LuNbMo4 (F-43m)

LuNbMo4 was modelled from YNbMo4 (F-43m; itself made from HfW2 by substitution) by replacing Y by Lu.

How was it computed?
We optimised the atoms and lattice with plane-wave PBEsol in VASP, keeping the symmetry. For comparison we relaxed it with the machine-learned potential PET-OMat-S.

Computing times, on virtual CPUs of a shared server
Method | k-points | One run
PBEsol (VASP) | 9×9×9 | 66 s on 2 CPUs
TPSS (VASP) | 9×9×9 | 4 min on 2 CPUs
PET-OMat-S | n/a | under 1 s on 1 CPU
One run is the wall time to compute the 6-atom cell from scratch, at fixed geometry with those k-points, plus any analysis of its bands, orbitals and charges, which differs between methods.

The density of states is a broadened average over interpolated bands, and can be 20% or more from the value at the Fermi level itself.

Where are the atoms?
Cubic, F-43m (No. 216), with a = 7.500 Å
Lu 4d (1/4, 1/4, 3/4)
Nb 4a (0, 0, 0)
Mo 16e (0.125, 0.125, 0.375)

What does the calculation predict?
Property | Method and value
Formation energy (eV/atom) | PBEsol gives 0.027, PET-OMat-S gives 0.025
Volume per atom (Å³) | PBEsol gives 17.58, PET-OMat-S gives 18.15
Bulk modulus (GPa) | PET-OMat-S gives 186
Density of states at E_F (states/eV per atom) | PBEsol gives 0.52

It has no band gap in PBEsol, and the states at the Fermi level are mainly Mo d.

What is known of its stability?
At 0 K, PET-OMat-S finds no imaginary vibration in a supercell of 48 atoms. In PBEsol it is unstable against its elements.